Magnetic moments of LiCoZr2F11 (C2/m)

The starting structure is that of NaCuZr2F11 (P-1), with Cu replaced by Co, and Na replaced by Li.

VASP relaxed the atoms and the lattice in PBE+U, with PBE PAW potentials (Li_sv, F, Co, Zr_sv), a 520 eV cutoff, Gaussian smearing of 0.05 eV, U = 3.32 eV on Co d and 5×5×5 k-points along the computed cell's own vectors. r2SCAN was run once at that geometry, with no U, from the same starting spins. The spins are collinear and spin–orbit coupling is left out, so no moment has an orbital part. An atom's moment is the part within a sphere round it, so the atoms' moments needn't add up to the cell's. In a test, such moments on V to Ni lay typically 0.2 to 0.4 μB from measured ordered moments.

Computing times, on virtual CPUs of a shared server
Method | k-points | Work | Runs | Total CPU time
PBE+U (VASP) | 5×5×5 | 1 cell of 15 atoms, relaxed | 2 | 35 min
r2SCAN (VASP) | 5×5×5 | 1 cell of 15 atoms, fixed geometry | 1 | 57 min
A total includes any relaxation, mostly from another method's geometry, and further runs for band edges, spin states, other properties or references, whose cells and meshes can differ.

The PBE+U formation energy is against the pure elements, each relaxed by the same method but with no U on Co. It includes the fitted corrections of Wang et al. (2021) that the Materials Project uses: −0.462 eV for each F and −1.638 eV for each Co. In a test on known compounds, such values lay typically 0.05 eV per atom from measured enthalpies, and over 0.18 in one case of ten. It doesn't show whether the crystal is stable against other compounds.

Net spin moment of the 15-atom cell: PBE+U gives 3.00 μB, r2SCAN gives 3.00 μB
Formation energy: PBE+U gives −3.657 eV/atom
Volume: PBE+U gives 13.97 Å³ per atom

In PBE+U the state given has parallel spins, and a gap at the computed k-points. Its spins started with sizes of 4 μB on Co. The crystal was relaxed from a start with parallel spins. No other order was tried, so the true one is left open. The relaxation kept the symmetry of the atoms and their starting spins. Any distortions of under 0.02 Å were then averaged out. The crystal started in the space group P-1 and ended in C2/m.

The crystal is monoclinic (C2/m). Its 15-atom cell in JSON:
{"lattice_angstrom": [[5.5751, 0.0087, -0.1702], [-1.6141, 5.3386, -0.0703], [-1.0543, -3.0441, 7.1371]], "species": ["Li", "F", "F", "F", "F", "F", "F", "F", "F", "F", "F", "F", "Co", "Zr", "Zr"], "fractional": [[0.0, 0.0, 0.0], [0.2424, 0.8587, 0.1011], [0.2012, 0.9017, 0.6977], [0.796, 0.4965, 0.6977], [0.7576, 0.1413, 0.8989], [0.3232, 0.3232, 0.0], [0.7988, 0.0983, 0.3023], [0.7462, 0.6117, 0.3579], [0.2538, 0.3883, 0.6421], [0.204, 0.5035, 0.3023], [0.5, 0.0, 0.5], [0.6768, 0.6768, 0.0], [0.0, 0.5, 0.5], [0.5083, 0.2634, 0.7716], [0.4917, 0.7366, 0.2284]]}

Spin moments in μB, in the same order of atoms:
PBE+U: 0.00 0.00 0.02 0.02 0.00 0.00 0.02 0.02 0.02 0.02 0.00 0.00 2.81 0.01 0.01
r2SCAN: 0.00 0.00 0.03 0.03 0.00 0.00 0.03 0.03 0.03 0.03 0.00 0.00 2.79 0.01 0.01